Relaxed structures: CaGe2O5

Hydrostatic pressure was applied to CaGe2O5. The atoms and the lattice relaxed at each pressure.

CaGe2O5 (C2/c), at 4 GPa, relaxed in r2SCAN (VASP):
{"group": "C2/c", "cell": {"a": 6.47, "b": 8.754, "c": 6.82, "beta": 112.63}, "sites": [["Ca", "4e", 0, 0.3313, 0.75], ["Ge", "4a", 0, 0, 0], ["Ge", "4e", 0, 0.3148, 0.25], ["O", "4e", 0, 0.0704, 0.75], ["O", "8f", 0.1084, 0.201, 0.1021], ["O", "8f", 0.1921, 0.4386, 0.4324]]}

CaGe2O5 (C2/c), at 4 GPa, relaxed in PBEsol (VASP):
{"group": "C2/c", "cell": {"a": 6.461, "b": 8.746, "c": 6.814, "beta": 112.69}, "sites": [["Ca", "4e", 0, 0.3318, 0.75], ["Ge", "4a", 0, 0, 0], ["Ge", "4e", 0, 0.3149, 0.25], ["O", "4e", 0, 0.0726, 0.75], ["O", "8f", 0.1101, 0.2015, 0.1019], ["O", "8f", 0.1911, 0.4395, 0.4345]]}

CaGe2O5 (C2/c), at 8 GPa, relaxed in r2SCAN (VASP):
{"group": "C2/c", "cell": {"a": 6.388, "b": 8.703, "c": 6.753, "beta": 112.14}, "sites": [["Ca", "4e", 0, 0.3331, 0.75], ["Ge", "4a", 0, 0, 0], ["Ge", "4e", 0, 0.3149, 0.25], ["O", "4e", 0, 0.0718, 0.75], ["O", "8f", 0.1106, 0.2005, 0.1024], ["O", "8f", 0.1909, 0.4377, 0.4369]]}

CaGe2O5 (C2/c), at 8 GPa, relaxed in PBEsol (VASP):
{"group": "C2/c", "cell": {"a": 6.375, "b": 8.693, "c": 6.742, "beta": 112.19}, "sites": [["Ca", "4e", 0, 0.3337, 0.75], ["Ge", "4a", 0, 0, 0], ["Ge", "4e", 0, 0.315, 0.25], ["O", "4e", 0, 0.0741, 0.75], ["O", "8f", 0.1125, 0.201, 0.1021], ["O", "8f", 0.1899, 0.4385, 0.4393]]}

CaGe2O5 (C2/c), at 12 GPa, relaxed in r2SCAN (VASP):
{"group": "C2/c", "cell": {"a": 6.317, "b": 8.656, "c": 6.693, "beta": 111.73}, "sites": [["Ca", "4e", 0, 0.3345, 0.75], ["Ge", "4a", 0, 0, 0], ["Ge", "4e", 0, 0.3152, 0.25], ["O", "4e", 0, 0.0732, 0.75], ["O", "8f", 0.1124, 0.2001, 0.1025], ["O", "8f", 0.1899, 0.4371, 0.4408]]}

CaGe2O5 (C2/c), at 12 GPa, relaxed in PBEsol (VASP):
{"group": "C2/c", "cell": {"a": 6.301, "b": 8.643, "c": 6.679, "beta": 111.75}, "sites": [["Ca", "4e", 0, 0.3353, 0.75], ["Ge", "4a", 0, 0, 0], ["Ge", "4e", 0, 0.3153, 0.25], ["O", "4e", 0, 0.0755, 0.75], ["O", "8f", 0.1143, 0.2005, 0.1023], ["O", "8f", 0.1888, 0.4378, 0.4435]]}

CaGe2O5 (C2/c), at 16 GPa, relaxed in r2SCAN (VASP):
{"group": "C2/c", "cell": {"a": 6.254, "b": 8.611, "c": 6.639, "beta": 111.35}, "sites": [["Ca", "4e", 0, 0.3358, 0.75], ["Ge", "4a", 0, 0, 0], ["Ge", "4e", 0, 0.3155, 0.25], ["O", "4e", 0, 0.0744, 0.75], ["O", "8f", 0.1139, 0.1998, 0.1026], ["O", "8f", 0.189, 0.4365, 0.4442]]}

CaGe2O5 (C2/c), at 16 GPa, relaxed in PBEsol (VASP):
{"group": "C2/c", "cell": {"a": 6.236, "b": 8.597, "c": 6.622, "beta": 111.37}, "sites": [["Ca", "4e", 0, 0.3366, 0.75], ["Ge", "4a", 0, 0, 0], ["Ge", "4e", 0, 0.3157, 0.25], ["O", "4e", 0, 0.0768, 0.75], ["O", "8f", 0.1158, 0.2002, 0.1024], ["O", "8f", 0.188, 0.4372, 0.4471]]}
